GeSbAs2 (Cm)

GeSbAs2 was built from SnSbAs2 (Cm) by replacing Sn by Ge.

We optimised the atoms and lattice with plane-wave PBEsol, keeping the symmetry. For comparison we relaxed it with the machine-learned potential PET-OMAD-S.

Computing times, on virtual CPUs of a shared AMD EPYC server
Method | k-points | One run
PBEsol | 11×11×6 | 73 s on 1 CPU
r2SCAN | 11×11×6 | 98 s on 1 CPU
HSE06 | 9×9×5 | 1.7 min on 4 CPUs
HISS | 9×9×5 | 95 s on 4 CPUs
PET-OMAD-S | n/a | under 1 s on 1 CPU
One run is the wall time to compute the 4-atom cell from scratch, at fixed geometry with those k-points, plus any analysis of its bands, orbitals and charges, which differs between methods.

The plasma energy is the unscreened one, from the bands' slopes on the Fermi surface, which was sampled on a fine grid of its own, and not on the k-mesh. It is not the plasmon's energy, which is shifted by transitions between bands. Among metals that have been measured, Drude fits to optical data mostly come within 10% of such values for simple and noble metals. They are up to about 40% lower for transition metals and their compounds, and lower still for strongly correlated ones. The mean over directions is a root mean square. The product ρλ of resistivity and mean free path follows from the Fermi surface alone, which was sampled on a fine grid of its own, and not on the k-mesh. It assumes one mean free path λ for all electrons, and gives neither ρ nor λ by itself. The smaller it is, the less resistivity a thin film's or wire's surfaces add. As a guide to real films it is rough: among metals that have been measured, fits to resistivity against thickness match it for some, and are larger for most, at times tenfold. The mean over directions is a harmonic one.

data_GeSbAs2
_symmetry_space_group_name_H-M 'Cm'
_symmetry_Int_Tables_number 8
_cell_length_a 7.408
_cell_length_b 3.859
_cell_length_c 6.729
_cell_angle_alpha 90
_cell_angle_beta 110.52
_cell_angle_gamma 90
loop_
_atom_site_label
_atom_site_fract_x
_atom_site_fract_y
_atom_site_fract_z
As1 0.3023 0 0.7541
As2 0.7812 0 0.2157
Ge1 0.9878 0 0.9871
Sb1 0.4937 0 0.4841

Property | Method and value
Formation energy (eV/atom) | PBEsol gives 0.034, PET-OMAD-S gives 0.023
Volume per atom (Å³) | PBEsol gives 22.52, PET-OMAD-S gives 22.39
Drude plasma energy (mean over directions), in eV | PBEsol gives 6.67
Resistivity times mean free path, ρλ (mean over directions), in 10⁻¹⁶ Ω m² | PBEsol gives 12.0

It has no band gap in PBEsol. It has none in HSE06 or HISS either. r2SCAN in a DFT program disagrees on the volume per atom, giving 24.18 Å³.

At 0 K, PBEsol finds almost no stiffness against one strain. In PBEsol it is unstable against its elements.